Relaxed structures: CsRbLi2BrCl3

In CsRbLi2BrCl3, every Li atom was replaced by Na, Cu or Ag. Each began in the structure of CsRbLi2BrCl3, and the atoms and the lattice relaxed within its symmetry.

CsRbLi2BrCl3 (Cm), relaxed in MS1 (VASP):
{"group": "Cm", "cell": {"a": 15.073, "b": 4.204, "c": 7.637, "beta": 90.29}, "sites": [["Br", "2a", 0.1437, 0.5, 0.2598], ["Cl", "2a", 0.1332, 0.5, 0.7476], ["Cl", "2a", 0.3131, 0, 0.9699], ["Cl", "2a", 0.4495, 0.5, 0.5042], ["Cs", "2a", 0.4986, 0.5, 0.9986], ["Li", "2a", 0.0331, 0.5, 0.5099], ["Li", "2a", 0.2341, 0.5, 0.9842], ["Rb", "2a", 0.2693, 0, 0.5259]]}

CsRbLi2BrCl3 (Cm), relaxed in PBEsol+D3(BJ) (SIESTA):
{"group": "Cm", "cell": {"a": 14.657, "b": 4.055, "c": 7.214, "beta": 90.88}, "sites": [["Br", "2a", 0.357, 0, 0.2607], ["Cl", "2a", 0.0592, 0, 0.5045], ["Cl", "2a", 0.1781, 0.5, 0.9664], ["Cl", "2a", 0.3665, 0, 0.7484], ["Cs", "2a", 0.499, 0.5, 0.0041], ["Li", "2a", 0.2596, 0, 0.9815], ["Li", "2a", 0.4737, 0, 0.5138], ["Rb", "2a", 0.2325, 0.5, 0.5206]]}

CsRbNa2BrCl3 (Cm), relaxed in PBEsol (our DFT code):
{"group": "Cm", "cell": {"a": 15.382, "b": 4.46, "c": 7.712, "beta": 108.34}, "sites": [["Br", "2a", 0.3628, 0, 0.741], ["Cl", "2a", 0.1022, 0, 0.5338], ["Cl", "2a", 0.1334, 0.5, 0.9727], ["Cl", "2a", 0.3616, 0, 0.2529], ["Cs", "2a", 0.4806, 0.5, 0.0818], ["Na", "2a", 0.0116, 0.5, 0.5938], ["Na", "2a", 0.2213, 0, 0.9082], ["Rb", "2a", 0.2519, 0.5, 0.416]]}

CsRbNa2BrCl3 (Cm), relaxed in r2SCAN (our DFT code):
{"group": "Cm", "cell": {"a": 15.425, "b": 4.511, "c": 7.805, "beta": 108.34}, "sites": [["Br", "2a", 0.3626, 0, 0.7405], ["Cl", "2a", 0.1001, 0, 0.537], ["Cl", "2a", 0.136, 0.5, 0.9697], ["Cl", "2a", 0.3611, 0, 0.2529], ["Cs", "2a", 0.482, 0.5, 0.082], ["Na", "2a", 0.0109, 0.5, 0.5942], ["Na", "2a", 0.222, 0, 0.9077], ["Rb", "2a", 0.2507, 0.5, 0.4159]]}

CsRbNa2BrCl3 (Cm), relaxed in PBEsol+D3(BJ) (SIESTA):
{"group": "Cm", "cell": {"a": 15.109, "b": 4.343, "c": 7.53, "beta": 108.47}, "sites": [["Br", "2a", 0.3629, 0, 0.7404], ["Cl", "2a", 0.1062, 0, 0.5322], ["Cl", "2a", 0.1309, 0.5, 0.9725], ["Cl", "2a", 0.3616, 0, 0.2545], ["Cs", "2a", 0.481, 0.5, 0.0826], ["Na", "2a", 0.012, 0.5, 0.5926], ["Na", "2a", 0.222, 0, 0.9099], ["Rb", "2a", 0.2489, 0.5, 0.4154]]}

CsRbCu2BrCl3 (Cm), relaxed in PBEsol (our DFT code):
{"group": "Cm", "cell": {"a": 14.514, "b": 4.034, "c": 7.451, "beta": 90.73}, "sites": [["Br", "2a", 0.3527, 0, 0.2622], ["Cl", "2a", 0.0478, 0, 0.5014], ["Cl", "2a", 0.1884, 0.5, 0.9681], ["Cl", "2a", 0.3697, 0, 0.7466], ["Cs", "2a", 0.0003, 0, 0.0076], ["Cu", "2a", 0.2633, 0, 0.9784], ["Cu", "2a", 0.4724, 0, 0.5042], ["Rb", "2a", 0.2309, 0.5, 0.5315]]}

CsRbCu2BrCl3 (Cm), relaxed in r2SCAN (our DFT code):
{"group": "Cm", "cell": {"a": 14.741, "b": 4.096, "c": 7.526, "beta": 90.82}, "sites": [["Br", "2a", 0.3535, 0, 0.2619], ["Cl", "2a", 0.048, 0, 0.5036], ["Cl", "2a", 0.1887, 0.5, 0.9683], ["Cl", "2a", 0.3685, 0, 0.746], ["Cs", "2a", 0.001, 0, 0.0059], ["Cu", "2a", 0.2631, 0, 0.9796], ["Cu", "2a", 0.4722, 0, 0.5061], ["Rb", "2a", 0.2305, 0.5, 0.5288]]}

CsRbCu2BrCl3 (Cm), relaxed in PBEsol+D3(BJ) (SIESTA):
{"group": "Cm", "cell": {"a": 14.064, "b": 4.026, "c": 7.171, "beta": 95.31}, "sites": [["Br", "2a", 0.3503, 0, 0.2603], ["Cl", "2a", 0.0578, 0, 0.523], ["Cl", "2a", 0.1764, 0.5, 0.9405], ["Cl", "2a", 0.3722, 0, 0.7507], ["Cs", "2a", 0.0006, 0, 0.033], ["Cu", "2a", 0.2537, 0, 0.957], ["Cu", "2a", 0.4801, 0, 0.5199], ["Rb", "2a", 0.2345, 0.5, 0.5157]]}

CsRbAg2BrCl3 (Cm), relaxed in PBEsol (our DFT code):
{"group": "Cm", "cell": {"a": 14.653, "b": 4.331, "c": 7.819, "beta": 92.33}, "sites": [["Ag", "2a", 0.0143, 0.5, 0.4912], ["Ag", "2a", 0.2513, 0.5, 0.0221], ["Br", "2a", 0.1546, 0.5, 0.7296], ["Cl", "2a", 0.123, 0.5, 0.2424], ["Cl", "2a", 0.3375, 0, 0.0683], ["Cl", "2a", 0.4278, 0.5, 0.5239], ["Cs", "2a", 0.0106, 0, 0.9663], ["Rb", "2a", 0.2554, 0, 0.4562]]}

CsRbAg2BrCl3 (Cm), relaxed in r2SCAN (our DFT code):
{"group": "Cm", "cell": {"a": 14.878, "b": 4.403, "c": 7.9, "beta": 93.37}, "sites": [["Ag", "2a", 0.0123, 0.5, 0.4819], ["Ag", "2a", 0.2532, 0.5, 0.0239], ["Br", "2a", 0.1538, 0.5, 0.7296], ["Cl", "2a", 0.1246, 0.5, 0.242], ["Cl", "2a", 0.3402, 0, 0.0764], ["Cl", "2a", 0.4254, 0.5, 0.5212], ["Cs", "2a", 0.0102, 0, 0.9644], ["Rb", "2a", 0.2548, 0, 0.4605]]}

CsRbAg2BrCl3 (Cm), relaxed in MS1 (VASP):
{"group": "Cm", "cell": {"a": 15.155, "b": 4.444, "c": 8.017, "beta": 91.42}, "sites": [["Ag", "2a", 0.0153, 0.5, 0.4927], ["Ag", "2a", 0.2502, 0.5, 0.0126], ["Br", "2a", 0.1524, 0.5, 0.73], ["Cl", "2a", 0.1257, 0.5, 0.2451], ["Cl", "2a", 0.3349, 0, 0.0623], ["Cl", "2a", 0.4288, 0.5, 0.5247], ["Cs", "2a", 0.0105, 0, 0.9756], ["Rb", "2a", 0.2566, 0, 0.457]]}
